Relaxed structures: Ga2Al2PAs3

Superlattices of Ga2Al2PAs3 and Ga2In2PAs3 were built with (010) interfaces. Each has n planes of Al and then n of In, and n was varied. Indices refer to the conventional cell of the ordered crystal (Pmm2). On the tetragonal axes of the simpler crystal in which P and As aren't told apart, (010) is of the type {100}. Each stands free: its atoms and lattice relaxed, so the two kinds of layer share one in-plane lattice. The two pure crystals are given unstrained, in the same structure.

Ga2Al2PAs3 (Pmm2), relaxed in HSE06 (VASP):
{"group": "Pmm2", "cell": {"a": 3.967, "b": 7.936, "c": 5.605}, "sites": [["Al", "2g", 0, 0.2433, 0.9957], ["As", "1b", 0, 0.5, 0.7515], ["As", "2h", 0.5, 0.2462, 0.2493], ["Ga", "1c", 0.5, 0, 0.5119], ["Ga", "1d", 0.5, 0.5, 0.4962], ["P", "1a", 0, 0, 0.7505]]}

Ga2Al2PAs3 (Pmm2), relaxed in PBEsol (VASP):
{"group": "Pmm2", "cell": {"a": 3.973, "b": 7.954, "c": 5.606}, "sites": [["Al", "2g", 0, 0.2429, 0.9954], ["As", "1b", 0, 0.5, 0.7509], ["As", "2h", 0.5, 0.2461, 0.2502], ["Ga", "1c", 0.5, 0, 0.5124], ["Ga", "1d", 0.5, 0.5, 0.4961], ["P", "1a", 0, 0, 0.7495]]}

Ga2AlInPAs3 (Pm), 1 + 1 superlattice, relaxed in HSE06 (VASP):
{"group": "Pm", "cell": {"a": 5.739, "b": 4.04, "c": 8.1, "beta": 90.1}, "sites": [["Al", "1a", 0.0056, 0, 0.7565], ["As", "1a", 0.2584, 0, 0.5129], ["As", "1b", 0.721, 0.5, 0.2468], ["As", "1b", 0.7589, 0.5, 0.7539], ["Ga", "1b", 0.4887, 0.5, 0.9917], ["Ga", "1b", 0.5037, 0.5, 0.5077], ["In", "1a", 0.0041, 0, 0.2437], ["P", "1a", 0.2594, 0, 0.9868]]}

Ga2AlInPAs3 (Pm), 1 + 1 superlattice, relaxed in PBEsol (VASP):
{"group": "Pm", "cell": {"a": 5.722, "b": 4.034, "c": 8.091, "beta": 90.11}, "sites": [["Al", "1a", 0.0055, 0, 0.7568], ["As", "1a", 0.2589, 0, 0.5124], ["As", "1b", 0.7206, 0.5, 0.2468], ["As", "1b", 0.7579, 0.5, 0.7542], ["Ga", "1b", 0.4882, 0.5, 0.992], ["Ga", "1b", 0.5039, 0.5, 0.5076], ["In", "1a", 0.0046, 0, 0.2432], ["P", "1a", 0.2605, 0, 0.9871]]}

Ga2AlInPAs3 (Pm), 1 + 1 superlattice, relaxed in r2SCAN (VASP):
{"group": "Pm", "cell": {"a": 5.732, "b": 4.038, "c": 8.103, "beta": 90.11}, "sites": [["Al", "1a", 0.0056, 0, 0.7565], ["As", "1a", 0.2588, 0, 0.5132], ["As", "1b", 0.72, 0.5, 0.2468], ["As", "1b", 0.7589, 0.5, 0.7539], ["Ga", "1b", 0.4885, 0.5, 0.9917], ["Ga", "1b", 0.5039, 0.5, 0.5077], ["In", "1a", 0.0045, 0, 0.2437], ["P", "1a", 0.2597, 0, 0.9864]]}

Ga2AlInPAs3 (Pmm2), 2 + 2 superlattice, relaxed in HSE06 (VASP):
{"group": "Pmm2", "cell": {"a": 4.039, "b": 16.205, "c": 5.733}, "sites": [["Al", "2g", 0, 0.1236, 0.9921], ["As", "1a", 0, 0, 0.7425], ["As", "1b", 0, 0.5, 0.7416], ["As", "2h", 0.5, 0.124, 0.2406], ["As", "2h", 0.5, 0.3704, 0.2795], ["Ga", "1c", 0.5, 0, 0.4917], ["Ga", "1d", 0.5, 0.5, 0.5013], ["Ga", "2h", 0.5, 0.2428, 0.5111], ["In", "2g", 0, 0.3668, 0.998], ["P", "2g", 0, 0.239, 0.7402]]}

Ga2AlInPAs3 (Pmm2), 2 + 2 superlattice, relaxed in PBEsol (VASP):
{"group": "Pmm2", "cell": {"a": 4.034, "b": 16.186, "c": 5.723}, "sites": [["Al", "2g", 0, 0.1238, 0.9922], ["As", "1a", 0, 0, 0.7417], ["As", "1b", 0, 0.5, 0.7412], ["As", "2h", 0.5, 0.1242, 0.2415], ["As", "2h", 0.5, 0.3704, 0.28], ["Ga", "1c", 0.5, 0, 0.4917], ["Ga", "1d", 0.5, 0.5, 0.501], ["Ga", "2h", 0.5, 0.2429, 0.5117], ["In", "2g", 0, 0.3666, 0.9977], ["P", "2g", 0, 0.2392, 0.7391]]}

Ga2AlInPAs3 (Pmm2), 2 + 2 superlattice, relaxed in r2SCAN (VASP):
{"group": "Pmm2", "cell": {"a": 4.037, "b": 16.203, "c": 5.729}, "sites": [["Al", "2g", 0, 0.1236, 0.9922], ["As", "1a", 0, 0, 0.7426], ["As", "1b", 0, 0.5, 0.7409], ["As", "2h", 0.5, 0.124, 0.2407], ["As", "2h", 0.5, 0.3703, 0.2803], ["Ga", "1c", 0.5, 0, 0.4921], ["Ga", "1d", 0.5, 0.5, 0.5011], ["Ga", "2h", 0.5, 0.2427, 0.5111], ["In", "2g", 0, 0.3667, 0.9977], ["P", "2g", 0, 0.2388, 0.7396]]}

Ga2AlInPAs3 (Pm), 3 + 3 superlattice, relaxed in HSE06 (VASP):
{"group": "Pm", "cell": {"a": 5.741, "b": 4.045, "c": 24.346, "beta": 90.03}, "sites": [["Al", "1a", 0.0071, 0, 0.5913], ["Al", "1a", 0.008, 0, 0.913], ["Al", "1a", 0.0089, 0, 0.7478], ["As", "1a", 0.2574, 0, 0.8305], ["As", "1a", 0.2585, 0, 0.1638], ["As", "1a", 0.2593, 0, 0.51], ["As", "1b", 0.7206, 0.5, 0.0781], ["As", "1b", 0.7207, 0.5, 0.2511], ["As", "1b", 0.7218, 0.5, 0.4197], ["As", "1b", 0.7586, 0.5, 0.7488], ["As", "1b", 0.7587, 0.5, 0.5886], ["As", "1b", 0.7596, 0.5, 0.9139], ["Ga", "1b", 0.4843, 0.5, 0.3355], ["Ga", "1b", 0.4891, 0.5, 0.993], ["Ga", "1b", 0.4929, 0.5, 0.6687], ["Ga", "1b", 0.4982, 0.5, 0.1646], ["Ga", "1b", 0.5042, 0.5, 0.5067], ["Ga", "1b", 0.5084, 0.5, 0.8313], ["In", "1a", 0.0005, 0, 0.2521], ["In", "1a", 0.0018, 0, 0.075], ["In", "1a", 0.0032, 0, 0.4208], ["P", "1a", 0.257, 0, 0.6694], ["P", "1a", 0.2601, 0, 0.99], ["P", "1a", 0.2611, 0, 0.3362]]}

Ga2AlInPAs3 (Pm), 3 + 3 superlattice, relaxed in PBEsol (VASP):
{"group": "Pm", "cell": {"a": 5.713, "b": 4.037, "c": 24.306, "beta": 90.03}, "sites": [["Al", "1a", 0.0069, 0, 0.5914], ["Al", "1a", 0.008, 0, 0.9132], ["Al", "1a", 0.009, 0, 0.7477], ["As", "1a", 0.2581, 0, 0.8306], ["As", "1a", 0.2588, 0, 0.1638], ["As", "1a", 0.2598, 0, 0.5098], ["As", "1b", 0.7198, 0.5, 0.2511], ["As", "1b", 0.7199, 0.5, 0.0782], ["As", "1b", 0.7211, 0.5, 0.4196], ["As", "1b", 0.7577, 0.5, 0.5886], ["As", "1b", 0.7577, 0.5, 0.7487], ["As", "1b", 0.7587, 0.5, 0.9141], ["Ga", "1b", 0.4837, 0.5, 0.3354], ["Ga", "1b", 0.4886, 0.5, 0.9932], ["Ga", "1b", 0.4921, 0.5, 0.6687], ["Ga", "1b", 0.4986, 0.5, 0.1646], ["Ga", "1b", 0.5044, 0.5, 0.5065], ["Ga", "1b", 0.5086, 0.5, 0.8314], ["In", "1a", 0.0009, 0, 0.2522], ["In", "1a", 0.0023, 0, 0.0749], ["In", "1a", 0.0036, 0, 0.4207], ["P", "1a", 0.2584, 0, 0.6694], ["P", "1a", 0.2613, 0, 0.9901], ["P", "1a", 0.262, 0, 0.3362]]}

Ga2AlInPAs3 (Pm), 3 + 3 superlattice, relaxed in r2SCAN (VASP):
{"group": "Pm", "cell": {"a": 5.723, "b": 4.04, "c": 24.332, "beta": 90.04}, "sites": [["Al", "1a", 0.0069, 0, 0.5914], ["Al", "1a", 0.0078, 0, 0.913], ["Al", "1a", 0.0085, 0, 0.7478], ["As", "1a", 0.2569, 0, 0.8305], ["As", "1a", 0.2595, 0, 0.5101], ["As", "1a", 0.2595, 0, 0.1638], ["As", "1b", 0.7199, 0.5, 0.2511], ["As", "1b", 0.72, 0.5, 0.0781], ["As", "1b", 0.7208, 0.5, 0.4198], ["As", "1b", 0.7581, 0.5, 0.7488], ["As", "1b", 0.7585, 0.5, 0.5886], ["As", "1b", 0.7594, 0.5, 0.9138], ["Ga", "1b", 0.4845, 0.5, 0.3355], ["Ga", "1b", 0.4893, 0.5, 0.993], ["Ga", "1b", 0.4927, 0.5, 0.6687], ["Ga", "1b", 0.4986, 0.5, 0.1645], ["Ga", "1b", 0.504, 0.5, 0.5067], ["Ga", "1b", 0.5079, 0.5, 0.8313], ["In", "1a", 0.0011, 0, 0.2522], ["In", "1a", 0.0027, 0, 0.0749], ["In", "1a", 0.0035, 0, 0.4208], ["P", "1a", 0.2567, 0, 0.6695], ["P", "1a", 0.2608, 0, 0.9898], ["P", "1a", 0.2623, 0, 0.3362]]}

Ga2In2PAs3 (Pmm2), relaxed in HSE06 (VASP):
{"group": "Pmm2", "cell": {"a": 4.118, "b": 8.262, "c": 5.881}, "sites": [["As", "1b", 0, 0.5, 0.7316], ["As", "2h", 0.5, 0.2468, 0.2696], ["Ga", "1c", 0.5, 0, 0.5109], ["Ga", "1d", 0.5, 0.5, 0.4966], ["In", "2g", 0, 0.244, 0.9956], ["P", "1a", 0, 0, 0.7305]]}

Ga2In2PAs3 (Pmm2), relaxed in r2SCAN (VASP):
{"group": "Pmm2", "cell": {"a": 4.109, "b": 8.249, "c": 5.863}, "sites": [["As", "1b", 0, 0.5, 0.7309], ["As", "2h", 0.5, 0.2468, 0.2706], ["Ga", "1c", 0.5, 0, 0.5108], ["Ga", "1d", 0.5, 0.5, 0.4966], ["In", "2g", 0, 0.2439, 0.9955], ["P", "1a", 0, 0, 0.7295]]}
